Relaxed structures: Ag2Al

In Ag2Al, every Ag atom was replaced by Cd or Au. Each began in the structure of Ag2Al, and the atoms and the lattice relaxed within its symmetry.

Ag2Al (P-62m), relaxed in PBEsol (our DFT code):
{"group": "P-62m", "cell": {"a": 7.652, "c": 2.853}, "sites": [["Ag", "3f", 0, 0.6335, 0], ["Ag", "3g", 0, 0.3006, 0.5], ["Al", "1a", 0, 0, 0], ["Al", "2d", "1/3", "2/3", 0.5]]}

Ag2Al (P-62m), relaxed in rev-vdW-DF2 (VASP):
{"group": "P-62m", "cell": {"a": 7.717, "c": 2.883}, "sites": [["Ag", "3f", 0, 0.6322, 0], ["Ag", "3g", 0, 0.2996, 0.5], ["Al", "1a", 0, 0, 0], ["Al", "2d", "1/3", "2/3", 0.5]]}

Ag2Al (P-62m), relaxed in r2SCAN-L (VASP):
{"group": "P-62m", "cell": {"a": 7.77, "c": 2.876}, "sites": [["Ag", "3f", 0, 0.6314, 0], ["Ag", "3g", 0, 0.2992, 0.5], ["Al", "1a", 0, 0, 0], ["Al", "2d", "1/3", "2/3", 0.5]]}

Ag2Al (P-62m), relaxed in HISS (our DFT code):
{"group": "P-62m", "cell": {"a": 7.732, "c": 2.9}, "sites": [["Ag", "3f", 0, 0.6344, 0], ["Ag", "3g", 0, 0.3016, 0.5], ["Al", "1a", 0, 0, 0], ["Al", "2d", "1/3", "2/3", 0.5]]}

Ag2Al (P-62m), relaxed in HSE06 (our DFT code):
{"group": "P-62m", "cell": {"a": 7.733, "c": 2.907}, "sites": [["Ag", "3f", 0, 0.6338, 0], ["Ag", "3g", 0, 0.301, 0.5], ["Al", "1a", 0, 0, 0], ["Al", "2d", "1/3", "2/3", 0.5]]}

Ag2Al (P-62m), relaxed in optB88-vdW (CP2K):
{"group": "P-62m", "cell": {"a": 7.825, "c": 2.925}, "sites": [["Ag", "3f", 0, 0.6314, 0], ["Ag", "3g", 0, 0.2991, 0.5], ["Al", "1a", 0, 0, 0], ["Al", "2d", "1/3", "2/3", 0.5]]}

Cd2Al (P-62m), relaxed in rev-vdW-DF2 (VASP):
{"group": "P-62m", "cell": {"a": 8.743, "c": 2.875}, "sites": [["Al", "1a", 0, 0, 0], ["Al", "2d", "1/3", "2/3", 0.5], ["Cd", "3f", 0, 0.6175, 0], ["Cd", "3g", 0, 0.2885, 0.5]]}

Cd2Al (P-62m), relaxed in r2SCAN (our DFT code):
{"group": "P-62m", "cell": {"a": 8.795, "c": 2.823}, "sites": [["Al", "1a", 0, 0, 0], ["Al", "2d", "1/3", "2/3", 0.5], ["Cd", "3f", 0, 0.6026, 0], ["Cd", "3g", 0, 0.2812, 0.5]]}

Cd2Al (P-62m), relaxed in HISS (our DFT code):
{"group": "P-62m", "cell": {"a": 8.877, "c": 2.798}, "sites": [["Al", "1a", 0, 0, 0], ["Al", "2d", "1/3", "2/3", 0.5], ["Cd", "3f", 0, 0.6051, 0], ["Cd", "3g", 0, 0.2811, 0.5]]}

Cd2Al (P-62m), relaxed in HSE06 (our DFT code):
{"group": "P-62m", "cell": {"a": 8.906, "c": 2.809}, "sites": [["Al", "1a", 0, 0, 0], ["Al", "2d", "1/3", "2/3", 0.5], ["Cd", "3f", 0, 0.6067, 0], ["Cd", "3g", 0, 0.2817, 0.5]]}

Cd2Al (P-62m), relaxed in optB88-vdW (CP2K):
{"group": "P-62m", "cell": {"a": 9.036, "c": 2.857}, "sites": [["Al", "1a", 0, 0, 0], ["Al", "2d", "1/3", "2/3", 0.5], ["Cd", "3f", 0, 0.6119, 0], ["Cd", "3g", 0, 0.2856, 0.5]]}

Au2Al (P-62m), relaxed in PBEsol (our DFT code):
{"group": "P-62m", "cell": {"a": 7.568, "c": 2.948}, "sites": [["Al", "1a", 0, 0, 0], ["Al", "2d", "1/3", "2/3", 0.5], ["Au", "3f", 0, 0.6228, 0], ["Au", "3g", 0, 0.2912, 0.5]]}

Au2Al (P-62m), relaxed in rev-vdW-DF2 (VASP):
{"group": "P-62m", "cell": {"a": 7.595, "c": 3.007}, "sites": [["Al", "1a", 0, 0, 0], ["Al", "2d", "1/3", "2/3", 0.5], ["Au", "3f", 0, 0.6196, 0], ["Au", "3g", 0, 0.2886, 0.5]]}

Au2Al (P-62m), relaxed in r2SCAN (our DFT code):
{"group": "P-62m", "cell": {"a": 7.617, "c": 2.966}, "sites": [["Al", "1a", 0, 0, 0], ["Al", "2d", "1/3", "2/3", 0.5], ["Au", "3f", 0, 0.6175, 0], ["Au", "3g", 0, 0.2872, 0.5]]}

Au2Al (P-62m), relaxed in r2SCAN-L (VASP):
{"group": "P-62m", "cell": {"a": 7.715, "c": 2.959}, "sites": [["Al", "1a", 0, 0, 0], ["Al", "2d", "1/3", "2/3", 0.5], ["Au", "3f", 0, 0.6117, 0], ["Au", "3g", 0, 0.2826, 0.5]]}

Au2Al (P-62m), relaxed in HISS (our DFT code):
{"group": "P-62m", "cell": {"a": 7.636, "c": 2.932}, "sites": [["Al", "1a", 0, 0, 0], ["Al", "2d", "1/3", "2/3", 0.5], ["Au", "3f", 0, 0.6227, 0], ["Au", "3g", 0, 0.2911, 0.5]]}

Au2Al (P-62m), relaxed in HSE06 (our DFT code):
{"group": "P-62m", "cell": {"a": 7.649, "c": 2.941}, "sites": [["Al", "1a", 0, 0, 0], ["Al", "2d", "1/3", "2/3", 0.5], ["Au", "3f", 0, 0.6213, 0], ["Au", "3g", 0, 0.2901, 0.5]]}

Au2Al (P-62m), relaxed in optB88-vdW (CP2K):
{"group": "P-62m", "cell": {"a": 7.637, "c": 3.041}, "sites": [["Al", "1a", 0, 0, 0], ["Al", "2d", "1/3", "2/3", 0.5], ["Au", "3f", 0, 0.6174, 0], ["Au", "3g", 0, 0.287, 0.5]]}

Cd2Al (P-62m), held on the lattice of Ag2Al, relaxed in PBEsol (our DFT code):
{"group": "P-62m", "cell": {"a": 7.652, "c": 2.854}, "sites": [["Al", "1a", 0, 0, 0], ["Al", "2d", "1/3", "2/3", 0.5], ["Cd", "3f", 0, 0.6308, 0], ["Cd", "3g", 0, 0.2971, 0.5]]}

Cd2Al (P-62m), held on the lattice of Ag2Al, relaxed in rev-vdW-DF2 (VASP):
{"group": "P-62m", "cell": {"a": 7.717, "c": 2.882}, "sites": [["Al", "1a", 0, 0, 0], ["Al", "2d", "1/3", "2/3", 0.5], ["Cd", "3f", 0, 0.6301, 0], ["Cd", "3g", 0, 0.2963, 0.5]]}

Cd2Al (P-62m), held on the lattice of Ag2Al, relaxed in r2SCAN (our DFT code):
{"group": "P-62m", "cell": {"a": 7.726, "c": 2.863}, "sites": [["Al", "1a", 0, 0, 0], ["Al", "2d", "1/3", "2/3", 0.5], ["Cd", "3f", 0, 0.6302, 0], ["Cd", "3g", 0, 0.2964, 0.5]]}

Cd2Al (P-62m), held on the lattice of Ag2Al, relaxed in HISS (our DFT code):
{"group": "P-62m", "cell": {"a": 7.732, "c": 2.9}, "sites": [["Al", "1a", 0, 0, 0], ["Al", "2d", "1/3", "2/3", 0.5], ["Cd", "3f", 0, 0.6299, 0], ["Cd", "3g", 0, 0.296, 0.5]]}

Cd2Al (P-62m), held on the lattice of Ag2Al, relaxed in HSE06 (our DFT code):
{"group": "P-62m", "cell": {"a": 7.734, "c": 2.907}, "sites": [["Al", "1a", 0, 0, 0], ["Al", "2d", "1/3", "2/3", 0.5], ["Cd", "3f", 0, 0.6298, 0], ["Cd", "3g", 0, 0.2959, 0.5]]}

Cd2Al (P-62m), held on the lattice of Ag2Al, relaxed in optB88-vdW (CP2K):
{"group": "P-62m", "cell": {"a": 7.825, "c": 2.925}, "sites": [["Al", "1a", 0, 0, 0], ["Al", "2d", "1/3", "2/3", 0.5], ["Cd", "3f", 0, 0.6292, 0], ["Cd", "3g", 0, 0.2956, 0.5]]}
